Monoclinic Fe2PtCo2Ni2 from first principles

This crystal was derived from Fe2PtPd2Ni2 (C2/m) by replacing Pd by Co.

Method
VASP relaxed the cell in PBEsol, with PBE PAW potentials (Fe, Co, Ni, Pt), a 500 eV cutoff, Gaussian smearing of 0.1 eV. A copy was also relaxed with the machine-learned potential MACE-MPA-0.

Computing times, on virtual CPUs of a shared Intel Xeon server
Method | k-points | One run
PBEsol (VASP) | 11×11×6 | not given
MACE-MPA-0 | n/a | under 1 s on 1 CPU
PBEsol+DMFT (w2dynamics) | 10×10×6 | 8.4 min on 16 CPUs
One run is the wall time to compute the 7-atom cell from scratch, at fixed geometry with those k-points, plus any analysis of its bands, orbitals and charges, which differs between methods. DMFT's k-points and times are for primitive cells, which can have fewer atoms, and one run covers its bands and all the iterations of its loop.

The density of states is a broadened average over interpolated bands, and can be 20% or more from the value at the Fermi level itself. Bulk Fe2PtCo2Ni2 was computed with parallel spins. At its relaxed geometry under PBEsol, the lower of two antiparallel starts ends about 30 meV per magnetic atom higher, and no other order was tried.

Structure
data_Fe2PtCo2Ni2
_symmetry_space_group_name_H-M 'C2/m'
_symmetry_Int_Tables_number 12
_cell_length_a 7.899
_cell_length_b 3.584
_cell_length_c 5.726
_cell_angle_alpha 90
_cell_angle_beta 99.38
_cell_angle_gamma 90
loop_
_atom_site_label
_atom_site_fract_x
_atom_site_fract_y
_atom_site_fract_z
Fe1 0.7171 0 0.1619
Ni1 0.1429 0 0.432
Co1 0.4268 0 0.2978
Pt1 0 0 0

Properties
Property | Method and value
Formation energy (eV/atom) | PBEsol gives −0.043, MACE-MPA-0 gives −0.061
Spin moment per atom (μB) | PBEsol gives 1.47
Volume per atom (Å³) | PBEsol gives 11.43, MACE-MPA-0 gives 12.07
Bulk modulus (GPa) | MACE-MPA-0 gives 197
Density of states at E_F (states/eV per atom) | PBEsol gives 0.99

It has no band gap in PBEsol, and the states at the Fermi level are mainly Co d, Ni d and Fe d. Dynamical mean-field theory (PBEsol+DMFT in w2dynamics; U = 7.3 eV and J = 0.88 eV on Co d; U = 6.6 eV and J = 0.82 eV on Fe d; U = 8.5 eV and J = 0.93 eV on Ni d) describes the paramagnet at 600 K. Such results depend on U and J. The paramagnet is a bad metal, in which d electrons of Fe scatter too strongly to form quasiparticles, so it has no mass enhancement. It has unscreened d moments of up to 2.3 μB.

Stability
At 0 K, MACE-MPA-0 finds no imaginary vibration in a supercell of 56 atoms.